Relaxed structures: K2TaNbO6

One point defect at a time was put into K2TaNbO6: O vacancy; O interstitial; K interstitial. The perfect cell has 30 atoms. Its lattice was held, and the atoms relaxed.

A neutral O vacancy in K2TaNbO6 (Fm-3m), 30-atom cell, relaxed in PBE (VASP):
29
Lattice="-2.8476 1.6441 -4.6502 2.8476 4.9322 0 5.6952 -6.5763 -9.3003" pbc="T T T"
O 2.905 -3.285 -11.698
O 4.298 -0.874 -11.698
K 5.694 -3.287 -11.624
O 7.117 -0.821 -11.624
Nb 5.733 -0.022 -10.493
K 5.694 -6.575 -9.299
O 4.361 -4.125 -9.322
O 5.753 -1.714 -9.322
K 2.818 -1.627 -9.276
O 1.423 0.825 -9.295
O 4.327 0.79 -9.345
O 2.844 3.287 -9.295
Ta 2.926 1.599 -8.202
Ta 5.533 -3.194 -8.005
O 4.241 -2.448 -6.95
K 0.027 -0.016 -6.997
O 2.844 0.005 -6.975
K 5.666 0.017 -6.951
O 1.452 2.45 -6.998
O 4.266 2.466 -6.975
Nb 0.162 3.194 -5.945
Nb 2.764 -1.596 -5.745
K 2.875 1.628 -4.672
O 1.365 -0.788 -4.602
O -0.05 1.701 -4.629
O 1.349 4.125 -4.629
Ta -0.035 0.02 -3.459
O 1.398 0.865 -2.264
O 2.797 3.289 -2.264

A neutral O interstitial in K2TaNbO6 (Fm-3m), 30-atom cell, spin-polarized, relaxed in PBE (VASP):
{"group": "C2/m", "cell": {"a": 8.054, "b": 8.054, "c": 12.735, "beta": 108.43}, "sites": [["K", "4g", 0, 0.2123, 0], ["K", "8j", 0.1659, 0.2487, 0.3358], ["Nb", "2c", 0, 0, 0.5], ["Nb", "4i", 0.1741, 0.5, 0.8304], ["O", "2b", 0, 0.5, 0], ["O", "4h", 0, 0.25, 0.5], ["O", "4i", 0.0759, 0, 0.6656], ["O", "4i", 0.0862, 0.5, 0.6657], ["O", "4i", 0.092, 0, 0.1739], ["O", "4i", 0.0961, 0.5, 0.1861], ["O", "4i", 0.2292, 0, 0.9983], ["O", "4i", 0.2487, 0.5, 0.4973], ["O", "8j", 0.1631, 0.2503, 0.8333], ["Ta", "2d", 0, 0.5, 0.5], ["Ta", "4i", 0.176, 0, 0.8317]]}

A neutral K interstitial in K2TaNbO6 (Fm-3m), 30-atom cell, relaxed in PBE (VASP):
{"group": "C2/m", "cell": {"a": 8.054, "b": 8.054, "c": 12.735, "beta": 108.43}, "sites": [["K", "2b", 0, 0.5, 0], ["K", "4g", 0, 0.1923, 0], ["K", "8j", 0.1698, 0.2511, 0.3383], ["Nb", "2c", 0, 0, 0.5], ["Nb", "4i", 0.1647, 0.5, 0.8226], ["O", "4h", 0, 0.2504, 0.5], ["O", "4i", 0.0722, 0, 0.6633], ["O", "4i", 0.0888, 0.5, 0.6641], ["O", "4i", 0.0903, 0, 0.1763], ["O", "4i", 0.0975, 0.5, 0.1895], ["O", "4i", 0.2238, 0, 0.9966], ["O", "4i", 0.2474, 0.5, 0.4958], ["O", "8j", 0.1643, 0.2508, 0.8319], ["Ta", "2d", 0, 0.5, 0.5], ["Ta", "4i", 0.1573, 0, 0.8244]]}
